Relaxed structures: PdNi2Al3

Films of PdNi2Al3 with (101) faces were cut to different thicknesses. Each has the bulk's composition, and bare surfaces. Indices refer to the conventional cell of the ordered crystal (P4/mmm). The in-plane lattice was held at the bulk's, and all atoms relaxed.

The (101) surface of PdNi2Al3 (P4/mmm), 5.5 Å film, relaxed in r2SCAN:
12
Lattice="9.3665 0 0 0 2.911 0 0 0 17.6494" pbc="T T F"
Al 0.986 1.456 6.517
Ni 5.73 0 6.866
Pd 8.385 0 7.235
Al 3.908 1.456 7.506
Ni 2.006 0 8.16
Al 6.571 1.456 8.527
Al 0.077 1.456 9.122
Ni 4.643 0 9.489
Al 2.74 1.456 10.144
Pd 7.63 0 10.414
Ni 0.919 0 10.784
Al 5.662 1.456 11.132

The (101) surface of PdNi2Al3 (P4/mmm), 5.5 Å film, relaxed in PBEsol:
12
Lattice="9.3493 0 0 0 2.9079 0 0 0 17.6494" pbc="T T F"
Al 0.983 1.454 6.524
Ni 5.718 0 6.865
Pd 8.368 0 7.246
Al 3.892 1.454 7.494
Ni 1.998 0 8.175
Al 6.565 1.454 8.518
Al 0.071 1.454 9.131
Ni 4.638 0 9.474
Al 2.744 1.454 10.156
Pd 7.617 0 10.403
Ni 0.918 0 10.784
Al 5.653 1.454 11.125

The (101) surface of PdNi2Al3 (P4/mmm), 8.3 Å film, relaxed in r2SCAN:
18
Lattice="9.3665 0 0 0 2.911 0 0 0 20.413" pbc="T T F"
Al 1.043 1.456 6.607
Ni 5.645 0 6.697
Pd 8.465 0 7.328
Al 3.874 1.456 7.441
Ni 2.038 0 8.324
Al 6.511 1.456 8.326
Al 0.163 1.456 9.236
Ni 4.706 0 9.392
Pd 7.554 0 10.207
Al 2.871 1.456 10.207
Ni 1.037 0 11.021
Al 5.579 1.456 11.177
Ni 3.704 0 12.089
Al 8.598 1.456 12.087
Al 1.868 1.456 12.972
Pd 6.644 0 13.085
Ni 0.098 0 13.716
Al 4.699 1.456 13.807

The (101) surface of PdNi2Al3 (P4/mmm), 8.3 Å film, relaxed in PBEsol:
18
Lattice="9.3493 0 0 0 2.9079 0 0 0 20.413" pbc="T T F"
Al 1.041 1.454 6.605
Ni 5.639 0 6.702
Pd 8.449 0 7.339
Al 3.862 1.454 7.43
Ni 2.032 0 8.335
Al 6.507 1.454 8.326
Al 0.16 1.454 9.24
Ni 4.697 0 9.387
Pd 7.541 0 10.207
Al 2.866 1.454 10.207
Ni 1.034 0 11.026
Al 5.572 1.454 11.173
Ni 3.7 0 12.078
Al 8.574 1.454 12.087
Al 1.869 1.454 12.983
Pd 6.632 0 13.074
Ni 0.092 0 13.711
Al 4.69 1.454 13.808

The (101) surface of PdNi2Al3 (P4/mmm), 11.1 Å film, relaxed in r2SCAN:
24
Lattice="9.3665 0 0 0 2.911 0 0 0 23.1767" pbc="T T F"
Al 1.032 1.456 6.613
Ni 5.645 0 6.699
Pd 8.487 0 7.397
Al 3.855 1.456 7.407
Ni 2.026 0 8.316
Al 6.503 1.456 8.331
Ni 4.664 0 9.327
Al 0.201 1.456 9.292
Pd 7.584 0 10.215
Al 2.865 1.456 10.195
Ni 1.069 0 11.136
Al 5.545 1.456 11.083
Ni 3.767 0 12.04
Al 8.657 1.456 12.093
Pd 6.619 0 12.962
Al 1.971 1.456 12.981
Ni 0.172 0 13.85
Al 4.635 1.456 13.885
Al 7.7 1.456 14.846
Ni 2.81 0 14.86
Pd 5.716 0 15.779
Al 0.981 1.456 15.77
Ni 8.558 0 16.477
Al 3.804 1.456 16.563

The (101) surface of PdNi2Al3 (P4/mmm), 11.1 Å film, relaxed in PBEsol:
24
Lattice="9.3493 0 0 0 2.9079 0 0 0 23.1767" pbc="T T F"
Al 1.029 1.454 6.61
Ni 5.647 0 6.712
Pd 8.471 0 7.411
Al 3.847 1.454 7.393
Ni 2.021 0 8.322
Al 6.503 1.454 8.34
Ni 4.653 0 9.321
Al 0.198 1.454 9.296
Pd 7.575 0 10.226
Al 2.859 1.454 10.194
Ni 1.067 0 11.143
Al 5.537 1.454 11.077
Ni 3.761 0 12.034
Al 8.639 1.454 12.1
Pd 6.602 0 12.951
Al 1.969 1.454 12.983
Ni 0.174 0 13.856
Al 4.629 1.454 13.881
Al 7.673 1.454 14.836
Ni 2.806 0 14.855
Pd 5.706 0 15.766
Al 0.98 1.454 15.784
Ni 8.529 0 16.465
Al 3.799 1.454 16.567

The (101) surface of PdNi2Al3 (P4/mmm), 13.8 Å film, relaxed in r2SCAN:
30
Lattice="9.3665 0 0 0 2.911 0 0 0 25.9403" pbc="T T F"
Al 1.006 1.456 6.598
Ni 5.669 0 6.716
Pd 8.472 0 7.404
Al 3.864 1.456 7.398
Ni 2.024 0 8.272
Al 6.504 1.456 8.361
Ni 4.648 0 9.333
Al 0.199 1.456 9.29
Pd 7.596 0 10.244
Al 2.839 1.456 10.171
Al 5.544 1.456 11.085
Ni 1.053 0 11.154
Ni 3.737 0 12.002
Al 8.672 1.456 12.123
Pd 6.648 0 12.97
Al 1.965 1.456 12.97
Al 4.624 1.456 13.818
Ni 0.193 0 13.939
Ni 2.877 0 14.787
Al 7.753 1.456 14.856
Pd 5.701 0 15.696
Al 1.092 1.456 15.769
Ni 8.648 0 16.608
Al 3.731 1.456 16.65
Al 6.792 1.456 17.58
Ni 1.907 0 17.669
Pd 4.824 0 18.536
Al 0.067 1.456 18.543
Ni 7.628 0 19.224
Al 2.924 1.456 19.342

The (101) surface of PdNi2Al3 (P4/mmm), 13.8 Å film, relaxed in PBEsol:
30
Lattice="9.3493 0 0 0 2.9079 0 0 0 25.9403" pbc="T T F"
Al 1.002 1.454 6.598
Ni 5.671 0 6.73
Pd 8.454 0 7.417
Al 3.857 1.454 7.388
Ni 2.019 0 8.279
Al 6.504 1.454 8.372
Ni 4.64 0 9.331
Al 0.195 1.454 9.294
Al 2.834 1.454 10.17
Pd 7.586 0 10.257
Al 5.539 1.454 11.085
Ni 1.051 0 11.154
Ni 3.73 0 11.996
Al 8.656 1.454 12.128
Pd 6.636 0 12.97
Al 1.961 1.454 12.97
Al 4.617 1.454 13.812
Ni 0.193 0 13.944
Ni 2.872 0 14.786
Al 7.733 1.454 14.856
Pd 5.686 0 15.683
Al 1.089 1.454 15.77
Ni 8.632 0 16.609
Al 3.728 1.454 16.647
Al 6.768 1.454 17.568
Ni 1.904 0 17.661
Pd 4.818 0 18.524
Al 0.066 1.454 18.553
Ni 7.602 0 19.21
Al 2.921 1.454 19.343
